Relaxed structures: TaNb2Mn3

In TaNb2Mn3, every Ta atom was replaced by V or Zr. Each began in the structure of TaNb2Mn3, and the atoms and the lattice relaxed within its symmetry.

TaNb2Mn3 (I4/mmm), relaxed in r2SCAN (VASP):
{"group": "I4/mmm", "cell": {"a": 4.312, "c": 18.298}, "sites": [["Mn", "4d", 0, 0.5, 0.25], ["Mn", "8g", 0, 0.5, 0.0834], ["Nb", "2a", 0, 0, 0], ["Nb", "2b", 0, 0, 0.5], ["Nb", "4e", 0, 0, 0.1669], ["Ta", "4e", 0, 0, 0.3335]]}

TaNb2Mn3 (I4/mmm), relaxed in PBEsol (VASP):
{"group": "I4/mmm", "cell": {"a": 4.278, "c": 18.16}, "sites": [["Mn", "4d", 0, 0.5, 0.25], ["Mn", "8g", 0, 0.5, 0.0833], ["Nb", "2a", 0, 0, 0], ["Nb", "2b", 0, 0, 0.5], ["Nb", "4e", 0, 0, 0.1668], ["Ta", "4e", 0, 0, 0.3335]]}

TaNb2Mn3 (I4/mmm), relaxed in BEEF-vdW (VASP):
{"group": "I4/mmm", "cell": {"a": 4.334, "c": 18.399}, "sites": [["Mn", "4d", 0, 0.5, 0.25], ["Mn", "8g", 0, 0.5, 0.0834], ["Nb", "2a", 0, 0, 0], ["Nb", "2b", 0, 0, 0.5], ["Nb", "4e", 0, 0, 0.1668], ["Ta", "4e", 0, 0, 0.3335]]}

VNb2Mn3 (I4/mmm), relaxed in PBEsol (VASP):
{"group": "I4/mmm", "cell": {"a": 4.195, "c": 17.819}, "sites": [["Mn", "4d", 0, 0.5, 0.25], ["Mn", "8g", 0, 0.5, 0.0863], ["Nb", "2a", 0, 0, 0], ["Nb", "2b", 0, 0, 0.5], ["Nb", "4e", 0, 0, 0.1687], ["V", "4e", 0, 0, 0.3329]]}

VNb2Mn3 (I4/mmm), relaxed in BEEF-vdW (VASP):
{"group": "I4/mmm", "cell": {"a": 4.251, "c": 18.055}, "sites": [["Mn", "4d", 0, 0.5, 0.25], ["Mn", "8g", 0, 0.5, 0.0863], ["Nb", "2a", 0, 0, 0], ["Nb", "2b", 0, 0, 0.5], ["Nb", "4e", 0, 0, 0.1687], ["V", "4e", 0, 0, 0.333]]}

ZrNb2Mn3 (I4/mmm), spin-polarized, relaxed in PBEsol (VASP):
{"group": "I4/mmm", "cell": {"a": 4.328, "c": 18.379}, "sites": [["Mn", "4d", 0, 0.5, 0.25], ["Mn", "8g", 0, 0.5, 0.0806], ["Nb", "2a", 0, 0, 0], ["Nb", "2b", 0, 0, 0.5], ["Nb", "4e", 0, 0, 0.1662], ["Zr", "4e", 0, 0, 0.3337]]}

ZrNb2Mn3 (I4/mmm), spin-polarized, relaxed in BEEF-vdW (VASP):
{"group": "I4/mmm", "cell": {"a": 4.388, "c": 18.639}, "sites": [["Mn", "4d", 0, 0.5, 0.25], ["Mn", "8g", 0, 0.5, 0.0805], ["Nb", "2a", 0, 0, 0], ["Nb", "2b", 0, 0, 0.5], ["Nb", "4e", 0, 0, 0.1662], ["Zr", "4e", 0, 0, 0.3337]]}

VNb2Mn3 (I4/mmm), held on the lattice of TaNb2Mn3, relaxed in r2SCAN (VASP):
{"group": "I4/mmm", "cell": {"a": 4.312, "c": 18.298}, "sites": [["Mn", "4d", 0, 0.5, 0.25], ["Mn", "8g", 0, 0.5, 0.086], ["Nb", "2a", 0, 0, 0], ["Nb", "2b", 0, 0, 0.5], ["Nb", "4e", 0, 0, 0.1686], ["V", "4e", 0, 0, 0.333]]}

VNb2Mn3 (I4/mmm), held on the lattice of TaNb2Mn3, relaxed in PBEsol (VASP):
{"group": "I4/mmm", "cell": {"a": 4.278, "c": 18.16}, "sites": [["Mn", "4d", 0, 0.5, 0.25], ["Mn", "8g", 0, 0.5, 0.0862], ["Nb", "2a", 0, 0, 0], ["Nb", "2b", 0, 0, 0.5], ["Nb", "4e", 0, 0, 0.1686], ["V", "4e", 0, 0, 0.333]]}

VNb2Mn3 (I4/mmm), held on the lattice of TaNb2Mn3, relaxed in BEEF-vdW (VASP):
{"group": "I4/mmm", "cell": {"a": 4.334, "c": 18.398}, "sites": [["Mn", "4d", 0, 0.5, 0.25], ["Mn", "8g", 0, 0.5, 0.0862], ["Nb", "2a", 0, 0, 0], ["Nb", "2b", 0, 0, 0.5], ["Nb", "4e", 0, 0, 0.1687], ["V", "4e", 0, 0, 0.333]]}
